Relaxed structures: Mg4ZnO5

In Mg4ZnO5, one Zn atom in 5 was replaced by Cd or In. All runs used one cell of 50 atoms, in which the atoms and the lattice relaxed.

Cd substituting for Zn in Mg4ZnO5 (Immm), 1 in 5, relaxed in PBEsol (VASP):
{"group": "C2/m", "cell": {"a": 9.96, "b": 15.024, "c": 7.354, "beta": 119.56}, "sites": [["Cd", "2a", 0, 0, 0], ["Mg", "4g", 0, 0.2021, 0], ["Mg", "4g", 0, 0.3998, 0], ["Mg", "8j", 0.0997, 0.2993, 0.3997], ["Mg", "8j", 0.101, 0.1009, 0.4037], ["Mg", "8j", 0.1975, 0.3993, 0.7982], ["Mg", "8j", 0.201, 0.2019, 0.7998], ["O", "2c", 0, 0, 0.5], ["O", "4h", 0, 0.2005, 0.5], ["O", "4h", 0, 0.3963, 0.5], ["O", "4i", 0.1005, 0.5, 0.9001], ["O", "4i", 0.2104, 0, 0.3159], ["O", "8j", 0.099, 0.3006, 0.8993], ["O", "8j", 0.1043, 0.1071, 0.8958], ["O", "8j", 0.1991, 0.3968, 0.2985], ["O", "8j", 0.1997, 0.1994, 0.3], ["Zn", "4i", 0.097, 0.5, 0.3968], ["Zn", "4i", 0.2023, 0, 0.7981]]}

In substituting for Zn in Mg4ZnO5 (Immm), 1 in 5, relaxed in PBEsol (VASP):
{"group": "C2/m", "cell": {"a": 9.99, "b": 15.091, "c": 7.376, "beta": 119.57}, "sites": [["In", "2a", 0, 0, 0], ["Mg", "4g", 0, 0.2037, 0], ["Mg", "4g", 0, 0.4001, 0], ["Mg", "8j", 0.1002, 0.2991, 0.4001], ["Mg", "8j", 0.1018, 0.1016, 0.4059], ["Mg", "8j", 0.1955, 0.3986, 0.7969], ["Mg", "8j", 0.2008, 0.2018, 0.8], ["O", "2c", 0, 0, 0.5], ["O", "4h", 0, 0.2001, 0.5], ["O", "4h", 0, 0.3958, 0.5], ["O", "4i", 0.1006, 0.5, 0.9001], ["O", "4i", 0.2059, 0, 0.309], ["O", "8j", 0.0994, 0.3006, 0.8996], ["O", "8j", 0.1016, 0.1063, 0.8985], ["O", "8j", 0.1994, 0.3961, 0.2987], ["O", "8j", 0.2001, 0.1995, 0.3002], ["Zn", "4i", 0.0968, 0.5, 0.3971], ["Zn", "4i", 0.2043, 0, 0.7963]]}
